TiSnPtS6 (R3)

The starting structure is that of SnS2 (P-3m1), with 1/3 of the Sn replaced by Pt and 1/3 of the Sn replaced by Ti in one ordered arrangement.

Method
Structure relaxed by HSE06+D3 in the program VASP. Also run on that structure: PBEsol+SOC (GPAW). Relaxed separately: r2SCAN+D3(BJ) (VASP).

Computing times, on virtual CPUs of a shared Intel Xeon server
Method | k-points | One run
HSE06+D3 (VASP) | 3×3×3 | not given
r2SCAN+D3(BJ) (VASP) | 5×5×5 | not given
PBEsol+SOC (GPAW) | 5×5×5 | 5.4 min on 2 CPUs
TASK (GPAW) | 5×5×5 | 2.9 min on 2 CPUs
TASK (GPAW, second run) | 5×5×5 | 3.2 min on 2 CPUs
One run is the wall time to compute the 9-atom cell from scratch, at fixed geometry with those k-points, plus any analysis of its bands, orbitals and charges, which differs between methods. Semilocal runs correct the energies, forces and stresses of HSE06+D3 (VASP) for a coarse k-mesh, and a single run's time leaves them out.

The formation energy's elemental references include the S8 molecule. HSE06+D3 (VASP): In tests on layered crystals, this functional mostly had a layer's own lattice within 1%, but put the layers 2 to 3% too far apart. The HSE06+D3 k-mesh is coarse, which can put its gap about 0.05 eV off.

Structure
The crystal is trigonal (R3). Its primitive cell in extended XYZ format, in Å:
9
Lattice="0 -3.5185 -5.8888 -3.0471 1.7592 -5.8888 3.0471 1.7592 -5.8888" pbc="T T T"
S 1.043 1.877 -7.264
S 1.944 -0.055 -10.403
S 1.104 -1.842 -7.264
S -0.924 1.711 -10.403
S -2.147 -0.035 -7.264
S -1.02 -1.656 -10.403
Ti 0 0 -17.632
Sn 0 0 -5.92
Pt 0 0 -11.779

Stability
At 0 K, the machine-learned potential PET-OMAD-S+D3(BJ) finds it unstable, with imaginary vibration at the zone centre (down to 57i cm⁻¹).

Properties
Property | Method and value
Band gap (eV) | HSE06+D3 gives 1.57, r2SCAN+D3(BJ) gives 0.80, PBEsol+SOC gives 0.55
Formation energy (eV/atom) | r2SCAN+D3(BJ) gives −0.820
Volume per atom (Å³) | HSE06+D3 gives 21.04, r2SCAN+D3(BJ) gives 20.72
Harmonic-mean electron mass (m_e) | HSE06+D3 gives 1.165, r2SCAN+D3(BJ) gives 1.220
Harmonic-mean hole mass (m_e) | HSE06+D3 gives 1.00, r2SCAN+D3(BJ) gives 1.00

In HSE06+D3 the gap is indirect. The machine-learned potential PET-OMAD-S+D3(BJ) disagrees on the volume per atom, giving 18.44 Å³.